Relaxed structures: Sc4InSeS2

In Sc4InSeS2, a fraction x of the In atoms was replaced by Al. Every composition used one cell of 16 atoms with 2 of these sites, and the atoms and the lattice relaxed.

Sc4InSeS2 (P2/m), relaxed in PBEsol:
{"group": "P2/m", "cell": {"a": 6.549, "b": 3.648, "c": 6.773, "beta": 107.71}, "sites": [["In", "1a", 0, 0, 0], ["S", "1f", 0, 0.5, 0.5], ["S", "1g", 0.5, 0, 0.5], ["Sc", "2m", 0.2464, 0, 0.724], ["Sc", "2n", 0.2708, 0.5, 0.2829], ["Se", "1e", 0.5, 0.5, 0]]}

Sc4InSeS2 (P2/m), relaxed in HISS:
{"group": "P2/m", "cell": {"a": 6.713, "b": 3.682, "c": 6.777, "beta": 108.21}, "sites": [["In", "1a", 0, 0, 0], ["S", "1f", 0, 0.5, 0.5], ["S", "1g", 0.5, 0, 0.5], ["Sc", "2m", 0.2423, 0, 0.7318], ["Sc", "2n", 0.2671, 0.5, 0.2746], ["Se", "1e", 0.5, 0.5, 0]]}

Sc8AlInSe2S4 (C2/m), relaxed in PBEsol:
{"group": "C2/m", "cell": {"a": 13.098, "b": 7.269, "c": 7.809, "beta": 125.19}, "sites": [["Al", "2a", 0, 0, 0], ["In", "2b", 0, 0.5, 0], ["S", "2c", 0, 0, 0.5], ["S", "2d", 0, 0.5, 0.5], ["S", "4f", 0.25, 0.25, 0.5], ["Sc", "4i", 0.2391, 0, 0.7244], ["Sc", "4i", 0.2446, 0.5, 0.7309], ["Sc", "8j", 0.0049, 0.2463, 0.2765], ["Se", "4e", 0.25, 0.25, 0]]}

Sc8AlInSe2S4 (C2/m), relaxed in HSE06:
{"group": "C2/m", "cell": {"a": 13.366, "b": 7.338, "c": 7.869, "beta": 125.59}, "sites": [["Al", "2a", 0, 0, 0], ["In", "2b", 0, 0.5, 0], ["S", "2c", 0, 0, 0.5], ["S", "2d", 0, 0.5, 0.5], ["S", "4f", 0.25, 0.25, 0.5], ["Sc", "4i", 0.2433, 0, 0.7293], ["Sc", "4i", 0.2495, 0.5, 0.7364], ["Sc", "8j", 0.0036, 0.2461, 0.2706], ["Se", "4e", 0.25, 0.25, 0]]}

Sc8AlInSe2S4 (C2/m), relaxed in HISS:
{"group": "C2/m", "cell": {"a": 13.394, "b": 7.334, "c": 7.859, "beta": 125.65}, "sites": [["Al", "2a", 0, 0, 0], ["In", "2b", 0, 0.5, 0], ["S", "2c", 0, 0, 0.5], ["S", "2d", 0, 0.5, 0.5], ["S", "4f", 0.25, 0.25, 0.5], ["Sc", "4i", 0.2451, 0, 0.7318], ["Sc", "4i", 0.249, 0, 0.2615], ["Sc", "8j", 0.0034, 0.2461, 0.2688], ["Se", "4e", 0.25, 0.25, 0]]}

Sc4AlSeS2 (P2/m), relaxed in PBEsol:
{"group": "P2/m", "cell": {"a": 6.543, "b": 3.616, "c": 6.641, "beta": 107.84}, "sites": [["Al", "1a", 0, 0, 0], ["S", "1f", 0, 0.5, 0.5], ["S", "1g", 0.5, 0, 0.5], ["Sc", "2m", 0.2415, 0, 0.7314], ["Sc", "2n", 0.2621, 0.5, 0.2707], ["Se", "1e", 0.5, 0.5, 0]]}

Sc4AlSeS2 (P2/m), relaxed in HISS:
{"group": "P2/m", "cell": {"a": 6.676, "b": 3.646, "c": 6.681, "beta": 108.34}, "sites": [["Al", "1a", 0, 0, 0], ["S", "1f", 0, 0.5, 0.5], ["S", "1g", 0.5, 0, 0.5], ["Sc", "2m", 0.2366, 0, 0.7391], ["Sc", "2n", 0.2564, 0.5, 0.2631], ["Se", "1e", 0.5, 0.5, 0]]}
